CsRbS (F-43m)

This crystal was derived from CsRbTe (F-43m) by replacing Te by S.

Method
We optimised the atoms and lattice with plane-wave r2SCAN in VASP, keeping the symmetry. For comparison we relaxed it with the hybrid HSE06 (VASP).

Computing times, on virtual CPUs of a shared AMD EPYC server
Method | k-points | One run
r2SCAN (VASP) | 6×6×6 | not given
MS1 (VASP) | 6×6×6 | not given
MS2 (GPAW) | 6×6×6 | 3.8 min on 2 CPUs
RS-DDH (VASP) | 3×3×3 | not given
HSE06 (VASP) | 3×3×3 | not given
RPA@r2SCAN (VASP) | n/a | not given
HSE06+BSE (VASP) | 8×8×8 | not given
One run is the wall time to compute the 3-atom cell from scratch, at fixed geometry with those k-points, plus any analysis of its bands, orbitals and charges, which differs between methods. One run of RS-DDH (VASP) leaves out the run for its permittivity. Semilocal runs correct the energies, forces and stresses of HSE06 (VASP) for a coarse k-mesh, and a single run's time leaves them out. The time of a method with +BSE in its name includes its semilocal bands and screening, but not the run whose gap it borrows. The RPA's time for a cell covers about twenty starts of its program, on the primitive cell and several k-meshes, which count as one run.

The formation energy's elemental references include the S8 molecule. For the thermal conductivity, force constants were fitted to randomly displaced supercells, with k-meshes of their own, for the phonons' Boltzmann equation with three-phonon, four-phonon and isotope scattering. The crystal is perfect, ordered and at its 0 K volume, and conduction and scattering by electrons are left out. With r2SCAN or PBEsol, half of about 90 measured crystals came within a fifth and nine in ten within a factor of 2, not counting the softest and most anharmonic, for which no value is given. Heat that tunnels between modes is added, by Wigner's formula. Where no program gave Born charges under r2SCAN, PBEsol's were used, which in eleven tests changed a value by up to 4%. Where vibrations are sensitive to thermal motion, as here, PBEsol has typically come out a sixth too low. A random alloy can conduct several times less than an ordered one, and tens of times less if its masses differ widely. A learned potential lacks long-range dipole forces, and is typically 10 to 25% from DFT. The HSE06 k-mesh is coarse, which can put its gap about 0.05 eV off.

Structure
The crystal is cubic (F-43m). Its primitive cell in POSCAR format:
CsRbS
1.0
0 3.9953 3.9953
3.9953 0 3.9953
3.9953 3.9953 0
Rb S Cs
1 1 1
Direct
0.5 0.5 0.5
0.75 0.75 0.75
0 0 0

Stability
At 0 K, r2SCAN finds no imaginary vibration at the zone centre. The RPA's numerical error is about 5 meV per atom in a crystal with a clear gap and 15 in one without, or at times three times that, so it doesn't resolve smaller differences. In RPA@r2SCAN (VASP), at the r2SCAN geometry, this crystal's formation energy from the elements is −1.276 eV/atom.

Properties
Property | Method and value
Band gap (eV) | r2SCAN gives 2.29, HSE06 gives 2.85
Formation energy (eV/atom) | r2SCAN gives −1.212, HSE06 gives −1.068
Volume per atom (Å³) | r2SCAN gives 42.52, HSE06 gives 42.55
Mean lattice thermal conductivity at 300 K (W/(m K)) | r2SCAN gives 1.31

In r2SCAN the gap is indirect; the valence edge is mainly S p; the conduction edge is mainly S s, Rb s and Cs s. LDA in the program Quantum ESPRESSO disagrees on the volume per atom, giving 38.11 Å³. The hybrid RS-DDH in the program VASP disagrees on the band gap, giving 3.79 eV. Excitons were added by the Bethe-Salpeter equation (HSE06+BSE, in VASP), on r2SCAN bands moved rigidly to the gap of HSE06. In tests, such excitons' binding energies lay 10 to 90% above those of published calculations. The ions are held still. In a polar crystal their screening weakens the real binding, at times severalfold if it is well under 1 eV. The equation's k-mesh and limited bands can put its refractive index 5% off, or 10% near the absorption edge. HSE06's gap is often 1 to 3 eV too narrow in a wide-gap crystal, and about 1 eV in a thin film, which puts the excitons too low by as much, and an index up to 15% too high. In HSE06+BSE, the lowest direct exciton's binding energy is 0.67 eV, the lowest bright exciton's energy is 2.72 eV and the mean refractive index at 589 nm is 2.21. The binding energy counts from the smallest direct gap, and that exciton is dark or weak.